Relaxed structures: Ti2Ag

In Ti2Ag, one Ti atom in 18 was replaced by Na, Sb or Au. All runs used one cell of 27 atoms, in which the atoms and the lattice relaxed.

Na substituting for Ti in Ti2Ag (I4/mmm), 1 in 18, relaxed in r2SCAN:
{"group": "I4mm", "cell": {"a": 8.804, "c": 12.035}, "sites": [["Ag", "2a", 0, 0, 0.6718], ["Ag", "8c", 0.1719, 0.1719, 0.1669], ["Ag", "8d", 0, 0.3329, 0.6656], ["Na", "2a", 0, 0, 0.018], ["Ti", "2a", 0, 0, 0.3357], ["Ti", "8c", 0.1651, 0.1651, 0.4926], ["Ti", "8c", 0.1691, 0.1691, 0.838], ["Ti", "8d", 0, 0.3327, 0.337], ["Ti", "8d", 0, 0.3367, 0.9934]]}

Na substituting for Ti in Ti2Ag (I4/mmm), 1 in 18, relaxed in PBEsol:
{"group": "I4mm", "cell": {"a": 8.719, "c": 11.922}, "sites": [["Ag", "2a", 0, 0, 0.6728], ["Ag", "8c", 0.1717, 0.1717, 0.1666], ["Ag", "8d", 0, 0.3327, 0.6658], ["Na", "2a", 0, 0, 0.0159], ["Ti", "2a", 0, 0, 0.3351], ["Ti", "8c", 0.1648, 0.1648, 0.4931], ["Ti", "8c", 0.1699, 0.1699, 0.8378], ["Ti", "8d", 0, 0.3328, 0.3367], ["Ti", "8d", 0, 0.3373, 0.994]]}

Na substituting for Ti in Ti2Ag (I4/mmm), 1 in 18, relaxed in HSE06:
{"group": "I4mm", "cell": {"a": 8.802, "c": 12.091}, "sites": [["Ag", "2a", 0, 0, 0.6711], ["Ag", "8c", 0.1716, 0.1716, 0.1673], ["Ag", "8d", 0, 0.3333, 0.6653], ["Na", "2a", 0, 0, 0.0175], ["Ti", "2a", 0, 0, 0.3386], ["Ti", "8c", 0.1655, 0.1655, 0.4912], ["Ti", "8c", 0.1686, 0.1686, 0.8392], ["Ti", "8d", 0, 0.3325, 0.3388], ["Ti", "8d", 0, 0.3363, 0.9914]]}

Na substituting for Ti in Ti2Ag (I4/mmm), 1 in 18, relaxed in HSEsol:
{"group": "I4mm", "cell": {"a": 8.717, "c": 11.937}, "sites": [["Ag", "2a", 0, 0, 0.6713], ["Ag", "8c", 0.1716, 0.1716, 0.1671], ["Ag", "8d", 0, 0.3331, 0.6653], ["Na", "2a", 0, 0, 0.0174], ["Ti", "2a", 0, 0, 0.3374], ["Ti", "8c", 0.1653, 0.1653, 0.4918], ["Ti", "8c", 0.1687, 0.1687, 0.8387], ["Ti", "8d", 0, 0.3327, 0.3382], ["Ti", "8d", 0, 0.3362, 0.9924]]}

Sb substituting for Ti in Ti2Ag (I4/mmm), 1 in 18, relaxed in r2SCAN:
{"group": "I4mm", "cell": {"a": 8.753, "c": 12.147}, "sites": [["Ag", "2a", 0, 0, 0.6717], ["Ag", "8c", 0.1695, 0.1695, 0.1722], ["Ag", "8d", 0, 0.3348, 0.6627], ["Sb", "2a", 0, 0, 0.9896], ["Ti", "2a", 0, 0, 0.339], ["Ti", "8c", 0.1632, 0.1632, 0.4937], ["Ti", "8c", 0.1714, 0.1714, 0.8345], ["Ti", "8d", 0, 0.3295, 0.9965], ["Ti", "8d", 0, 0.3363, 0.3404]]}

Sb substituting for Ti in Ti2Ag (I4/mmm), 1 in 18, relaxed in PBEsol:
{"group": "I4mm", "cell": {"a": 8.65, "c": 12.084}, "sites": [["Ag", "2a", 0, 0, 0.6722], ["Ag", "8c", 0.1689, 0.1689, 0.1714], ["Ag", "8d", 0, 0.3347, 0.6633], ["Sb", "2a", 0, 0, 0.9902], ["Ti", "2a", 0, 0, 0.339], ["Ti", "8c", 0.1632, 0.1632, 0.4943], ["Ti", "8c", 0.1717, 0.1717, 0.8343], ["Ti", "8d", 0, 0.3303, 0.9964], ["Ti", "8d", 0, 0.336, 0.3399]]}

Sb substituting for Ti in Ti2Ag (I4/mmm), 1 in 18, relaxed in HSE06:
{"group": "I4mm", "cell": {"a": 8.798, "c": 12.04}, "sites": [["Ag", "2a", 0, 0, 0.6714], ["Ag", "8c", 0.1703, 0.1703, 0.1722], ["Ag", "8d", 0, 0.3343, 0.6624], ["Sb", "2a", 0, 0, 0.9932], ["Ti", "2a", 0, 0, 0.3382], ["Ti", "8c", 0.163, 0.163, 0.4911], ["Ti", "8c", 0.17, 0.17, 0.8367], ["Ti", "8d", 0, 0.3301, 0.9955], ["Ti", "8d", 0, 0.3368, 0.3414]]}

Sb substituting for Ti in Ti2Ag (I4/mmm), 1 in 18, relaxed in HSEsol:
{"group": "I4mm", "cell": {"a": 8.741, "c": 11.818}, "sites": [["Ag", "2a", 0, 0, 0.6713], ["Ag", "8c", 0.1704, 0.1704, 0.172], ["Ag", "8d", 0, 0.3342, 0.6623], ["Sb", "2a", 0, 0, 0.9943], ["Ti", "2a", 0, 0, 0.3364], ["Ti", "8c", 0.1628, 0.1628, 0.4917], ["Ti", "8c", 0.1698, 0.1698, 0.8361], ["Ti", "8d", 0, 0.3302, 0.9967], ["Ti", "8d", 0, 0.3372, 0.3406]]}

Au substituting for Ti in Ti2Ag (I4/mmm), 1 in 18, relaxed in r2SCAN:
{"group": "I4mm", "cell": {"a": 8.685, "c": 12.196}, "sites": [["Ag", "2a", 0, 0, 0.6699], ["Ag", "8c", 0.1667, 0.1667, 0.1668], ["Ag", "8d", 0, 0.3343, 0.6648], ["Au", "2a", 0, 0, 0.9914], ["Ti", "2a", 0, 0, 0.3376], ["Ti", "8c", 0.1642, 0.1642, 0.4942], ["Ti", "8c", 0.171, 0.171, 0.8367], ["Ti", "8d", 0, 0.3301, 0.9972], ["Ti", "8d", 0, 0.3349, 0.3407]]}

Au substituting for Ti in Ti2Ag (I4/mmm), 1 in 18, relaxed in PBEsol:
{"group": "I4mm", "cell": {"a": 8.577, "c": 12.145}, "sites": [["Ag", "2a", 0, 0, 0.6629], ["Ag", "8c", 0.1666, 0.1666, 0.1668], ["Ag", "8d", 0, 0.3339, 0.6684], ["Au", "2a", 0, 0, 0.341], ["Ti", "2a", 0, 0, 0.9959], ["Ti", "8c", 0.1643, 0.1643, 0.839], ["Ti", "8c", 0.1712, 0.1712, 0.4967], ["Ti", "8d", 0, 0.3306, 0.3361], ["Ti", "8d", 0, 0.335, 0.9931]]}

Au substituting for Ti in Ti2Ag (I4/mmm), 1 in 18, relaxed in HSE06:
{"group": "I4mm", "cell": {"a": 8.717, "c": 12.162}, "sites": [["Ag", "2a", 0, 0, 0.6694], ["Ag", "8c", 0.1669, 0.1669, 0.1668], ["Ag", "8d", 0, 0.3345, 0.6645], ["Au", "2a", 0, 0, 0.9923], ["Ti", "2a", 0, 0, 0.3395], ["Ti", "8c", 0.1643, 0.1643, 0.4927], ["Ti", "8c", 0.1703, 0.1703, 0.8379], ["Ti", "8d", 0, 0.3304, 0.9955], ["Ti", "8d", 0, 0.3346, 0.3423]]}

Au substituting for Ti in Ti2Ag (I4/mmm), 1 in 18, relaxed in HSEsol:
{"group": "I4mm", "cell": {"a": 8.627, "c": 12.025}, "sites": [["Ag", "2a", 0, 0, 0.6694], ["Ag", "8c", 0.1668, 0.1668, 0.1668], ["Ag", "8d", 0, 0.3344, 0.6643], ["Au", "2a", 0, 0, 0.9931], ["Ti", "2a", 0, 0, 0.3387], ["Ti", "8c", 0.1642, 0.1642, 0.4934], ["Ti", "8c", 0.1703, 0.1703, 0.8372], ["Ti", "8d", 0, 0.3303, 0.9963], ["Ti", "8d", 0, 0.3349, 0.3417]]}
